Pb8SeTe7 (C2/m)

The starting structure is that of PbTe (Fm-3m), with 1/8 of the Te replaced by Se in one ordered arrangement.

VASP relaxed the cell in PBE, with PBE PAW potentials (Se, Te, Pb_d), a 450 eV cutoff, Gaussian smearing of 0.02 eV. That geometry also served for the hybrid HSE06@PBE (GPAW). A copy was also relaxed with the machine-learned potential PET-MAD-S 1.6.

Computing times, on virtual CPUs of a shared server
Method | k-points | One run
PBE (VASP) | 5×3×5 | not given
r2SCAN (VASP) | 5×3×5 | not given
HSE06@PBE (GPAW) | 3×2×3 | 15 min on 8 CPUs
PET-MAD-S 1.6 | n/a | under 1 s on 1 CPU
One run is the wall time to compute the 16-atom cell from scratch, at fixed geometry with those k-points, plus any analysis of its bands, orbitals and charges, which differs between methods.

Spin-orbit coupling is left out of the properties listed below, though the crystal holds Pb and Te.

The crystal is monoclinic (C2/m). Its primitive cell in extended XYZ format, in Å:
16
Lattice="4.6136 0 0 0 7.9918 -0.0004 -2.3068 -1.3255 15.0655" pbc="T T T"
Se 2.307 0 0
Te 2.307 5.32 7.508
Te 0 1.347 7.558
Te 2.307 -0.003 11.301
Te 0 6.669 3.764
Te 0 4.007 11.405
Te 0 3.996 0
Te 2.307 2.659 3.66
Pb 2.307 2.705 9.472
Pb 0 6.624 9.416
Pb 2.307 5.412 13.302
Pb 2.307 5.413 1.825
Pb 0 3.961 5.593
Pb 0 1.253 13.24
Pb 0 1.254 1.763
Pb 2.307 0.042 5.649

Method | Band gap (eV) | Formation energy (eV/atom) | Volume per atom (Å³) | Bulk modulus (GPa)
PBE | 0.77 | −0.429 | 34.72 | n/a
HSE06@PBE | 1.07 | n/a | n/a | n/a
PET-MAD-S 1.6 | n/a | −0.542 | 34.44 | 39

In PBE the gap is direct; the valence edge is mainly Te p and Pb s; the conduction edge is mainly Pb p and Te s. The tight-binding model GFN1-xTB disagrees on the bulk modulus, giving 94 GPa. Local-orbital LDA in the program CP2K disagrees on the volume per atom, giving 31.40 Å³.

At 0 K, PET-MAD-S 1.6 finds no imaginary vibration in a supercell of 64 atoms.